Relaxed structures: BaAlGe

One point defect at a time was put into BaAlGe: Ge-on-Al antisite; Ge vacancy; Ba interstitial. The perfect cell has 48 atoms. Its lattice was held, and the atoms relaxed.

BaAlGe (P63/mmc), relaxed in r2SCAN:
{"group": "P6_3/mmc", "cell": {"a": 4.35, "c": 20.83}, "sites": [["Al", "4f", "1/3", "2/3", 0.1275], ["Ba", "2a", 0, 0, 0], ["Ba", "2b", 0, 0, 0.25], ["Ge", "4f", "1/3", "2/3", 0.6221]]}

BaAlGe (P63/mmc), relaxed in PBEsol:
{"group": "P6_3/mmc", "cell": {"a": 4.331, "c": 20.285}, "sites": [["Al", "4f", "1/3", "2/3", 0.6287], ["Ba", "2a", 0, 0, 0], ["Ba", "2b", 0, 0, 0.25], ["Ge", "4f", "1/3", "2/3", 0.121]]}

A neutral Ge-on-Al antisite in BaAlGe (P63/mmc), 48-atom cell, relaxed in r2SCAN:
{"group": "P3m1", "cell": {"a": 8.701, "c": 20.83}, "sites": [["Al", "1a", 0, 0, 0.3816], ["Al", "1c", "2/3", "1/3", 0.6313], ["Al", "1c", "2/3", "1/3", 0.8771], ["Al", "3d", 0.1666, 0.3332, 0.8727], ["Al", "3d", 0.1668, 0.3335, 0.6244], ["Al", "3d", 0.5007, 0.0014, 0.368], ["Al", "3d", 0.501, 0.0021, 0.1333], ["Ba", "1b", "1/3", "2/3", 0.2484], ["Ba", "1b", "1/3", "2/3", 0.4979], ["Ba", "1b", "1/3", "2/3", 0.7493], ["Ba", "1b", "1/3", "2/3", 0.9986], ["Ba", "3d", 0.3258, 0.1629, 0.2496], ["Ba", "3d", 0.3287, 0.1644, 0.0021], ["Ba", "3d", 0.3331, 0.1665, 0.7506], ["Ba", "3d", 0.335, 0.1675, 0.5001], ["Ge", "1a", 0, 0, 0.1407], ["Ge", "1a", 0, 0, 0.6262], ["Ge", "1a", 0, 0, 0.8781], ["Ge", "1c", "2/3", "1/3", 0.119], ["Ge", "1c", "2/3", "1/3", 0.3825], ["Ge", "3d", 0.1666, 0.3332, 0.3768], ["Ge", "3d", 0.1686, 0.3372, 0.1134], ["Ge", "3d", 0.5, 0, 0.6224], ["Ge", "3d", 0.5001, 0.0003, 0.8764]]}

A neutral Ge-on-Al antisite in BaAlGe (P63/mmc), 48-atom cell, relaxed in PBEsol:
{"group": "P3m1", "cell": {"a": 8.662, "c": 20.285}, "sites": [["Al", "1a", 0, 0, 0.3795], ["Al", "1c", "2/3", "1/3", 0.63], ["Al", "1c", "2/3", "1/3", 0.8757], ["Al", "3d", 0.1666, 0.3332, 0.8735], ["Al", "3d", 0.1668, 0.3336, 0.6255], ["Al", "3d", 0.5009, 0.0018, 0.3661], ["Al", "3d", 0.501, 0.002, 0.1352], ["Ba", "1b", "1/3", "2/3", 0.2489], ["Ba", "1b", "1/3", "2/3", 0.4979], ["Ba", "1b", "1/3", "2/3", 0.7498], ["Ba", "1b", "1/3", "2/3", 0.999], ["Ba", "3d", 0.3248, 0.1624, 0.2496], ["Ba", "3d", 0.3292, 0.1646, 0.0021], ["Ba", "3d", 0.3328, 0.1664, 0.7504], ["Ba", "3d", 0.335, 0.1675, 0.4998], ["Ge", "1a", 0, 0, 0.1404], ["Ge", "1a", 0, 0, 0.6244], ["Ge", "1a", 0, 0, 0.877], ["Ge", "1c", "2/3", "1/3", 0.1174], ["Ge", "1c", "2/3", "1/3", 0.3834], ["Ge", "3d", 0.0001, 0.5, 0.6223], ["Ge", "3d", 0.1669, 0.3337, 0.3785], ["Ge", "3d", 0.1683, 0.3366, 0.1128], ["Ge", "3d", 0.5001, 0.0003, 0.8764]]}

A neutral Ge vacancy in BaAlGe (P63/mmc), 48-atom cell, relaxed in r2SCAN:
{"group": "P3m1", "cell": {"a": 8.701, "c": 20.83}, "sites": [["Al", "1a", 0, 0, 0.1266], ["Al", "1a", 0, 0, 0.3675], ["Al", "1c", "2/3", "1/3", 0.622], ["Al", "1c", "2/3", "1/3", 0.8667], ["Al", "3d", 0.0004, 0.5002, 0.3732], ["Al", "3d", 0.1628, 0.3257, 0.6287], ["Al", "3d", 0.1671, 0.3342, 0.8737], ["Al", "3d", 0.5001, 0.0003, 0.1287], ["Ba", "1b", "1/3", "2/3", 0.0016], ["Ba", "1b", "1/3", "2/3", 0.2505], ["Ba", "1b", "1/3", "2/3", 0.5027], ["Ba", "1b", "1/3", "2/3", 0.7489], ["Ba", "3d", 0.3315, 0.1657, 0.5003], ["Ba", "3d", 0.3347, 0.1673, 0.2501], ["Ba", "3d", 0.3347, 0.1673, 0.9994], ["Ba", "3d", 0.336, 0.168, 0.7486], ["Ge", "1a", 0, 0, 0.8758], ["Ge", "1c", "2/3", "1/3", 0.1206], ["Ge", "1c", "2/3", "1/3", 0.3791], ["Ge", "3d", 0.0003, 0.5001, 0.8791], ["Ge", "3d", 0.0005, 0.5003, 0.6222], ["Ge", "3d", 0.1666, 0.3331, 0.1221], ["Ge", "3d", 0.1666, 0.3333, 0.3795]]}

A neutral Ge vacancy in BaAlGe (P63/mmc), 48-atom cell, relaxed in PBEsol:
{"group": "P3m1", "cell": {"a": 8.662, "c": 20.285}, "sites": [["Al", "1a", 0, 0, 0.13], ["Al", "1a", 0, 0, 0.367], ["Al", "1c", "2/3", "1/3", 0.6228], ["Al", "1c", "2/3", "1/3", 0.8688], ["Al", "3d", 0.0004, 0.5002, 0.3715], ["Al", "3d", 0.1594, 0.3187, 0.6278], ["Al", "3d", 0.167, 0.334, 0.8721], ["Al", "3d", 0.5, 0, 0.1297], ["Ba", "1b", "1/3", "2/3", 0.0009], ["Ba", "1b", "1/3", "2/3", 0.2502], ["Ba", "1b", "1/3", "2/3", 0.5023], ["Ba", "1b", "1/3", "2/3", 0.7482], ["Ba", "3d", 0.332, 0.166, 0.5002], ["Ba", "3d", 0.3341, 0.167, 0.9997], ["Ba", "3d", 0.3353, 0.1676, 0.2502], ["Ba", "3d", 0.3364, 0.1682, 0.7491], ["Ge", "1a", 0, 0, 0.8773], ["Ge", "1c", "2/3", "1/3", 0.12], ["Ge", "1c", "2/3", "1/3", 0.3815], ["Ge", "3d", 0.0003, 0.5002, 0.879], ["Ge", "3d", 0.0026, 0.5013, 0.6229], ["Ge", "3d", 0.1666, 0.3332, 0.1204], ["Ge", "3d", 0.1667, 0.3334, 0.3807]]}

A neutral Ba interstitial in BaAlGe (P63/mmc), 48-atom cell, relaxed in r2SCAN:
{"group": "P-6m2", "cell": {"a": 8.701, "c": 20.83}, "sites": [["Al", "2g", 0, 0, 0.3822], ["Al", "2h", "1/3", "2/3", 0.1316], ["Al", "6n", 0.3245, 0.1623, 0.1161], ["Al", "6n", 0.5005, 0.001, 0.3784], ["Ba", "1a", 0, 0, 0], ["Ba", "1e", "2/3", "1/3", 0], ["Ba", "1f", "2/3", "1/3", 0.5], ["Ba", "2i", "2/3", "1/3", 0.2475], ["Ba", "3j", 0.2002, 0.4003, 0], ["Ba", "3k", 0.1673, 0.3346, 0.5], ["Ba", "6n", 0.1681, 0.3361, 0.2522], ["Ge", "2g", 0, 0, 0.1551], ["Ge", "2h", "1/3", "2/3", 0.3761], ["Ge", "6n", 0.3335, 0.1668, 0.3737], ["Ge", "6n", 0.5013, 0.0026, 0.1351]]}

A neutral Ba interstitial in BaAlGe (P63/mmc), 48-atom cell, relaxed in PBEsol:
{"group": "P-6m2", "cell": {"a": 8.662, "c": 20.285}, "sites": [["Al", "2g", 0, 0, 0.3806], ["Al", "2h", "1/3", "2/3", 0.1322], ["Al", "6n", 0.3238, 0.1619, 0.1155], ["Al", "6n", 0.5004, 0.0009, 0.3798], ["Ba", "1a", 0, 0, 0], ["Ba", "1e", "2/3", "1/3", 0], ["Ba", "1f", "2/3", "1/3", 0.5], ["Ba", "2i", "2/3", "1/3", 0.2477], ["Ba", "3j", 0.2, 0.4, 0], ["Ba", "3k", 0.1668, 0.3336, 0.5], ["Ba", "6n", 0.1686, 0.3372, 0.2522], ["Ge", "2g", 0, 0, 0.157], ["Ge", "2h", "1/3", "2/3", 0.3754], ["Ge", "6n", 0.3336, 0.1668, 0.3733], ["Ge", "6n", 0.5017, 0.0034, 0.1352]]}
